Relaxed structures: ZrTiVN3

A uniaxial stress strained ZrTiVN3 along [1-100]. Positive strain is tensile. The atoms and the rest of the lattice relaxed, so that the only stress is the imposed one.

ZrTiVN3 (P3m1), -1.6% uniaxial strain along [1-100], relaxed in r2SCAN (VASP):
{"group": "Cm", "cell": {"a": 5.228, "b": 3.077, "c": 7.461, "beta": 90.19}, "sites": [["N", "2a", 0.1659, 0.5, 0.1831], ["N", "2a", 0.334, 0, 0.8116], ["N", "2a", 0.4999, 0.5, 0.503], ["Ti", "2a", 0.3334, 0, 0.3475], ["V", "2a", 0.1669, 0.5, 0.6597], ["Zr", "2a", 0.4998, 0.5, 0.9952]]}

ZrTiVN3 (P3m1), -1.6% uniaxial strain along [1-100], relaxed in PBEsol (Quantum ESPRESSO):
{"group": "Cm", "cell": {"a": 5.178, "b": 3.047, "c": 7.415, "beta": 90.26}, "sites": [["N", "2a", 0, 0, 0.5042], ["N", "2a", 0.166, 0.5, 0.1843], ["N", "2a", 0.3338, 0, 0.8097], ["Ti", "2a", 0.3333, 0, 0.3469], ["V", "2a", 0.167, 0.5, 0.6592], ["Zr", "2a", 0.4998, 0.5, 0.9957]]}

ZrTiVN3 (P3m1), -0.8% uniaxial strain along [1-100], relaxed in r2SCAN (VASP):
{"group": "Cm", "cell": {"a": 5.271, "b": 3.072, "c": 7.441, "beta": 90.09}, "sites": [["N", "2a", 0.1663, 0.5, 0.1827], ["N", "2a", 0.3337, 0, 0.812], ["N", "2a", 0.5, 0.5, 0.5029], ["Ti", "2a", 0.3334, 0, 0.3477], ["V", "2a", 0.1668, 0.5, 0.6596], ["Zr", "2a", 0.4999, 0.5, 0.995]]}

ZrTiVN3 (P3m1), -0.8% uniaxial strain along [1-100], relaxed in PBEsol (Quantum ESPRESSO):
{"group": "Cm", "cell": {"a": 5.22, "b": 3.042, "c": 7.393, "beta": 90.12}, "sites": [["N", "2a", 0, 0, 0.5042], ["N", "2a", 0.1663, 0.5, 0.184], ["N", "2a", 0.3336, 0, 0.8099], ["Ti", "2a", 0.3333, 0, 0.3471], ["V", "2a", 0.1668, 0.5, 0.6592], ["Zr", "2a", 0.4999, 0.5, 0.9956]]}

ZrTiVN3 (P3m1), +0.8% uniaxial strain along [1-100], relaxed in r2SCAN (VASP):
{"group": "Cm", "cell": {"a": 5.356, "b": 3.063, "c": 7.4, "beta": 90.07}, "sites": [["N", "2a", 0.167, 0.5, 0.8128], ["N", "2a", 0.3329, 0, 0.1819], ["N", "2a", 0.5, 0.5, 0.5028], ["Ti", "2a", 0.1668, 0.5, 0.3484], ["V", "2a", 0.3335, 0, 0.6594], ["Zr", "2a", 0.4998, 0.5, 0.9947]]}

ZrTiVN3 (P3m1), +0.8% uniaxial strain along [1-100], relaxed in PBEsol (Quantum ESPRESSO):
{"group": "Cm", "cell": {"a": 5.304, "b": 3.033, "c": 7.351, "beta": 90.11}, "sites": [["N", "2a", 0, 0, 0.5041], ["N", "2a", 0.1669, 0.5, 0.8105], ["N", "2a", 0.333, 0, 0.1833], ["Ti", "2a", 0.1667, 0.5, 0.3476], ["V", "2a", 0.3335, 0, 0.6591], ["Zr", "2a", 0.4999, 0.5, 0.9953]]}

ZrTiVN3 (P3m1), +1.6% uniaxial strain along [1-100], relaxed in r2SCAN (VASP):
{"group": "Cm", "cell": {"a": 5.398, "b": 3.06, "c": 7.379, "beta": 90.13}, "sites": [["N", "2a", 0.1674, 0.5, 0.8132], ["N", "2a", 0.3324, 0, 0.1815], ["N", "2a", 0.4999, 0.5, 0.5027], ["Ti", "2a", 0.1671, 0.5, 0.3489], ["V", "2a", 0.3335, 0, 0.6592], ["Zr", "2a", 0.4997, 0.5, 0.9945]]}

ZrTiVN3 (P3m1), +1.6% uniaxial strain along [1-100], relaxed in PBEsol (Quantum ESPRESSO):
{"group": "Cm", "cell": {"a": 5.346, "b": 3.029, "c": 7.33, "beta": 90.2}, "sites": [["N", "2a", 0.1673, 0.5, 0.8108], ["N", "2a", 0.3326, 0, 0.183], ["N", "2a", 0.5, 0.5, 0.5041], ["Ti", "2a", 0.1668, 0.5, 0.3479], ["V", "2a", 0.3336, 0, 0.659], ["Zr", "2a", 0.4998, 0.5, 0.9951]]}

ZrTiVN3 (P3m1), +1.6% uniaxial strain along [1-100], other dimensions held, relaxed in r2SCAN (VASP):
{"group": "Cm", "cell": {"a": 5.398, "b": 3.068, "c": 7.42, "beta": 90.0}, "sites": [["N", "2a", 0.1675, 0.5, 0.8133], ["N", "2a", 0.3325, 0, 0.1814], ["N", "2a", 0.4999, 0.5, 0.5026], ["Ti", "2a", 0.167, 0.5, 0.3487], ["V", "2a", 0.3335, 0, 0.6594], ["Zr", "2a", 0.4997, 0.5, 0.9945]]}

ZrTiVN3 (P3m1), +1.6% uniaxial strain along [1-100], other dimensions held, relaxed in PBEsol (Quantum ESPRESSO):
{"group": "Cm", "cell": {"a": 5.346, "b": 3.038, "c": 7.372, "beta": 90.0}, "sites": [["N", "2a", 0.1673, 0.5, 0.8109], ["N", "2a", 0.3326, 0, 0.1829], ["N", "2a", 0.4999, 0.5, 0.5041], ["Ti", "2a", 0.1668, 0.5, 0.3478], ["V", "2a", 0.3336, 0, 0.6592], ["Zr", "2a", 0.4998, 0.5, 0.9952]]}
